Relaxed structures: InGaTe2

Films of InGaTe2 with (11-20) faces were cut to different thicknesses. Each has the bulk's composition, and bare surfaces. Indices refer to the conventional cell of the ordered crystal (R-3m). On the cubic axes of the simpler crystal in which Ga and In aren't told apart, (11-20) is of the type {110}. The in-plane lattice was held at the bulk's, and all atoms relaxed.

InGaTe2 (R-3m), relaxed in PBE (VASP):
{"group": "R-3m", "cell": {"a": 4.311, "c": 21.259}, "sites": [["Ga", "3a", 0, 0, 0], ["In", "3b", 0, 0, 0.5], ["Te", "6c", 0, 0, 0.2531]]}

The (11-20) surface of InGaTe2 (R-3m), 4.3 Å film, relaxed in PBE (VASP):
8
Lattice="7.5099 -0.0007 0 -2.4733 7.0442 0 0 0 15.1485" pbc="T T F"
Te 1.55 1.307 6.136
Te 3.486 5.736 6.136
Ga -1.237 3.522 6.77
In 3.755 0 7.49
In 2.518 3.522 7.659
Ga 0 0 8.378
Te 4.723 2.214 9.012
Te 0.314 4.829 9.012

The (11-20) surface of InGaTe2 (R-3m), 6.4 Å film, relaxed in PBE (VASP):
12
Lattice="7.5099 -0.0007 0 -2.4733 7.0442 0 0 0 17.297" pbc="T T F"
In 3.755 0 5.926
Te 0.775 2.063 6.505
Te 4.261 4.98 6.505
Ga -1.237 3.522 7.352
Ga 0 0 8.648
Te 4.766 1.327 8.648
In 2.518 3.522 8.648
Te 0.271 5.716 8.648
Ga -1.237 3.522 9.945
Te 0.775 2.063 10.792
Te 4.261 4.98 10.792
In 3.755 0 11.371

The (11-20) surface of InGaTe2 (R-3m), 8.6 Å film, relaxed in PBE (VASP):
16
Lattice="7.5099 -0.0007 0 -2.4733 7.0442 0 0 0 19.4454" pbc="T T F"
Te 1.561 1.33 5.608
Te 3.476 5.713 5.608
Ga -1.237 3.522 6.188
In 3.755 0 6.935
In 2.518 3.522 7.156
Ga 0 0 7.871
Te 4.779 2.201 8.448
Te 0.258 4.842 8.448
Te 1.495 1.32 10.997
Te 3.542 5.723 10.997
Ga -1.237 3.522 11.575
In 3.755 0 12.29
In 2.518 3.522 12.511
Ga 0 0 13.258
Te 4.713 2.191 13.838
Te 0.324 4.852 13.838
